WPd2Ni2 (C2/m)

This crystal was derived from WPt2Ni2 (C2/m) by replacing Pt by Pd.

Method
VASP relaxed the cell in r2SCAN, with PBE PAW potentials (Ni, Pd, W_sv), a 450 eV cutoff, Gaussian smearing of 0.1 eV. That geometry also served for RPA@r2SCAN (VASP). A copy was also relaxed with PBEsol (Quantum ESPRESSO) and the machine-learned potential MACE-MPA-0.

Computing times, on virtual CPUs of a shared AMD EPYC server
Method | k-points | One run
r2SCAN (VASP) | 13×13×9 | not given
PBEsol (Quantum ESPRESSO) | 13×13×9 | 3.3 min on 16 CPUs
OFR2 (VASP) | 13×13×9 | not given
RPA@r2SCAN (VASP) | n/a | not given
MACE-MPA-0 | n/a | under 1 s on 1 CPU
One run is the wall time to compute the 5-atom cell from scratch, at fixed geometry with those k-points, plus any analysis of its bands, orbitals and charges, which differs between methods. The RPA's time for a cell covers about twenty starts of its program, on the primitive cell and several k-meshes, which count as one run.

The properties listed below are for a state with no moment on Ni. The RPA's numerical error is about 5 meV per atom in a crystal with a clear gap and 15 in one without, or at times three times that, so it doesn't resolve smaller differences. Its formation energies count from magnetic elements whose own energies can be 0.1 to 0.2 eV per atom off. The density of states is a broadened average over interpolated bands, and can be 20% or more from the value at the Fermi level itself.

Structure
data_WPd2Ni2
_symmetry_space_group_name_H-M 'C2/m'
_symmetry_Int_Tables_number 12
_cell_length_a 8.289
_cell_length_b 3.657
_cell_length_c 5.983
_cell_angle_alpha 90
_cell_angle_beta 133.15
_cell_angle_gamma 90
loop_
_atom_site_label
_atom_site_fract_x
_atom_site_fract_y
_atom_site_fract_z
Ni1 0.3899 0 0.179
W1 0 0 0
Pd1 0.2019 0 0.6088

Stability
At 0 K, MACE-MPA-0 finds no imaginary vibration in a supercell of 40 atoms.

Properties
Method | Formation energy (eV/atom) | Volume per atom (Å³) | Bulk modulus (GPa) | Density of states at E_F (states/eV per atom)
r2SCAN | −0.016 | 13.23 | n/a | 0.76
PBEsol | −0.081 | 13.01 | n/a | 0.81
RPA@r2SCAN | −0.048 | n/a | n/a | n/a
MACE-MPA-0 | −0.062 | 13.61 | 212 | n/a

It has no band gap in r2SCAN, and the states at the Fermi level are mainly Ni d and Pd d. The force field EAM has no result, as it relaxes the parent to another structure.